Relaxed structures: GaAl5As4Sb2

In GaAl5As4Sb2, one Al atom in 10 (site 3 of 5) was replaced by Si, Zn or Ge. All runs used one cell of 24 atoms, in which the atoms and the lattice relaxed.

Si substituting for Al (site 3 of 5) in GaAl5As4Sb2 (P1), 1 in 10, spin-polarized, relaxed in PBEsol (GPAW):
24
Lattice="-2.4028 -4.1609 6.7559 2.3927 -4.1276 -6.7391 8.2679 2.0687 6.6985" pbc="T T T"
Al 4.606 -4.154 -3.438
Ga 1.22 -6.207 -3.242
Ga 1.219 -2.065 -3.221
As 3.581 -2.054 -2.463
Al 0.069 -4.128 -0.093
Al 6.954 -4.145 0.029
Si 3.549 -2.086 -0.005
As 2.389 -4.118 0.8
As 5.832 -2.054 0.799
Al 2.205 -4.136 3.312
Al 5.994 -2.069 3.284
Sb 4.692 -4.144 4.177
As 8.308 -2.072 4.155
Sb 4.695 0.009 4.158
As 1.17 -2.078 4.255
Al -2.296 -4.186 6.662
Al 1.171 -2.087 6.748
Al 4.606 -4.142 6.796
As 0.024 -4.196 7.536
Sb 7.136 -4.16 7.616
As 3.488 -2.085 7.586
Sb 7.067 0.006 7.582
Al 3.628 -2.084 10.042
As 5.929 -2.08 10.919

Zn substituting for Al (site 3 of 5) in GaAl5As4Sb2 (P1), 1 in 10, relaxed in PBEsol (GPAW):
24
Lattice="-2.4452 -4.0372 6.794 2.4447 -4.0388 -6.7953 8.3907 2.0204 6.7358" pbc="T T T"
Al 4.655 -4.006 -3.524
Ga 1.34 -2.019 -3.292
As 3.637 -2.019 -2.468
Al 0.181 -4.052 -0.105
Al 3.571 -6.057 0.019
Al 7.096 -4.017 0.042
Zn 3.611 -2.017 0.006
As 2.426 -4.017 0.81
As 5.922 -2.023 0.844
As 2.416 -0.02 0.805
Al 2.213 -4.07 3.273
Al 6.17 -2.017 3.265
Ga -1.132 -2.018 3.506
Sb 4.715 -4.029 4.201
As 8.465 -2.013 4.182
Sb 4.714 -0.007 4.202
As 1.199 -2.02 4.291
Al -2.281 -4.023 6.683
Al 4.633 -4.059 6.833
Sb 7.146 -4.031 7.621
As 3.491 -2.016 7.625
Sb 7.176 -0.005 7.62
Al 3.699 -2.017 10.073
As 6.009 -2.022 10.965

Ge substituting for Al (site 3 of 5) in GaAl5As4Sb2 (P1), 1 in 10, relaxed in PBEsol (GPAW):
24
Lattice="-2.4008 -4.1531 6.7667 2.3999 -4.1555 -6.7685 8.3307 2.0796 6.743" pbc="T T T"
Al 4.644 -4.163 -3.454
Ga 1.239 -6.231 -3.271
Ga 1.229 -2.077 -3.265
As 3.596 -2.082 -2.545
Al 0.077 -4.159 -0.096
Al 7.041 -4.161 0.041
Ge 3.554 -2.083 0.017
As 2.364 -4.214 0.823
As 5.946 -2.075 0.846
Al 2.242 -4.151 3.317
Al 6.072 -2.077 3.318
Sb 4.736 -4.156 4.184
As 8.392 -2.078 4.192
Sb 4.739 0.002 4.184
As 1.191 -2.078 4.263
Al -2.317 -4.144 6.674
Al 4.631 -4.138 6.809
Al 1.188 -2.076 6.776
As -0.02 -4.101 7.592
Sb 7.142 -4.149 7.623
As 3.518 -2.069 7.614
Sb 7.155 0.008 7.618
Al 3.675 -2.074 10.081
As 5.991 -2.071 10.962
